Relaxed structures: Li8PbO6

Biaxial strain was applied to Li8PbO6 in the (11-20) plane. Positive strain is tensile. The atoms and the rest of the lattice relaxed, so that the only stress is the imposed one.

Li8PbO6 (R-3), -1% biaxial strain in the (11-20) plane, relaxed in PBEsol (VASP):
{"group": "P-1", "cell": {"a": 5.504, "b": 5.505, "c": 6.055, "alpha": 63.41, "beta": 63.04, "gamma": 60.88}, "sites": [["Li", "2i", 0.1027, 0.4911, 0.6353], ["Li", "2i", 0.2303, 0.8987, 0.3625], ["Li", "2i", 0.3445, 0.3526, 0.9577], ["Li", "2i", 0.4927, 0.7696, 0.6374], ["O", "2i", 0.0955, 0.7596, 0.7473], ["O", "2i", 0.2435, 0.6032, 0.2488], ["O", "2i", 0.3936, 0.1024, 0.746], ["Pb", "1a", 0, 0, 0]]}

Li8PbO6 (R-3), -2% biaxial strain in the (11-20) plane, relaxed in PBEsol (VASP):
{"group": "P-1", "cell": {"a": 5.473, "b": 5.476, "c": 5.994, "alpha": 63.73, "beta": 63.0, "gamma": 61.8}, "sites": [["Li", "2i", 0.1049, 0.4899, 0.6335], ["Li", "2i", 0.231, 0.8981, 0.3618], ["Li", "2i", 0.3397, 0.3567, 0.9611], ["Li", "2i", 0.493, 0.7688, 0.6386], ["O", "2i", 0.0921, 0.7606, 0.7467], ["O", "2i", 0.2454, 0.6016, 0.2456], ["O", "2i", 0.3924, 0.1064, 0.7438], ["Pb", "1a", 0, 0, 0]]}

Li8PbO6 (R-3), -3% biaxial strain in the (11-20) plane, relaxed in PBEsol (VASP):
{"group": "P-1", "cell": {"a": 5.443, "b": 5.449, "c": 5.932, "alpha": 64.04, "beta": 62.97, "gamma": 62.76}, "sites": [["Li", "2i", 0.1073, 0.4886, 0.6316], ["Li", "2i", 0.2317, 0.8976, 0.361], ["Li", "2i", 0.3345, 0.3606, 0.9644], ["Li", "2i", 0.4931, 0.7679, 0.6406], ["O", "2i", 0.0883, 0.7614, 0.7464], ["O", "2i", 0.2472, 0.6005, 0.2424], ["O", "2i", 0.3912, 0.1105, 0.7414], ["Pb", "1a", 0, 0, 0]]}

Li8PbO6 (R-3), -3% biaxial strain in the (11-20) plane, other dimensions held, relaxed in PBEsol (VASP):
{"group": "P-1", "cell": {"a": 5.411, "b": 5.411, "c": 5.932, "alpha": 63.32, "beta": 63.32, "gamma": 61.52}, "sites": [["Li", "2i", 0.1036, 0.7707, 0.6364], ["Li", "2i", 0.2306, 0.5104, 0.362], ["Li", "2i", 0.3492, 0.3404, 0.9692], ["Li", "2i", 0.4874, 0.1077, 0.6333], ["O", "2i", 0.1009, 0.3975, 0.7459], ["O", "2i", 0.2417, 0.9089, 0.2522], ["O", "2i", 0.4014, 0.754, 0.7523], ["Pb", "1a", 0, 0, 0]]}
